Relaxed structures: ZrPtSi

Shear strain was applied to ZrPtSi between [001] and [010]. The strain is the decrease of the right angle between them, in hundredths of a radian. Only the atoms relaxed in the strained cells.

ZrPtSi (Pnma), +1.8% shear strain between [001] and [010], relaxed in PBE:
{"group": "P2_1/c", "cell": {"a": 3.924, "b": 6.652, "c": 8.498, "beta": 116.47}, "sites": [["Pt", "4e", 0.1876, 0.1456, 0.436], ["Si", "4e", 0.1277, 0.7368, 0.8779], ["Zr", "4e", 0.4295, 0.5246, 0.6778]]}

ZrPtSi (Pnma), +3.6% shear strain between [001] and [010], relaxed in PBE:
{"group": "P2_1/c", "cell": {"a": 3.925, "b": 6.652, "c": 8.436, "beta": 115.64}, "sites": [["Pt", "4e", 0.1892, 0.1455, 0.436], ["Si", "4e", 0.1273, 0.737, 0.8778], ["Zr", "4e", 0.4312, 0.5247, 0.6779]]}

ZrPtSi (Pnma), +5.4% shear strain between [001] and [010], relaxed in PBE:
{"group": "P2_1/c", "cell": {"a": 3.926, "b": 6.652, "c": 8.374, "beta": 114.82}, "sites": [["Pt", "4e", 0.1908, 0.1454, 0.4361], ["Si", "4e", 0.1269, 0.7373, 0.8777], ["Zr", "4e", 0.4329, 0.5248, 0.6779]]}
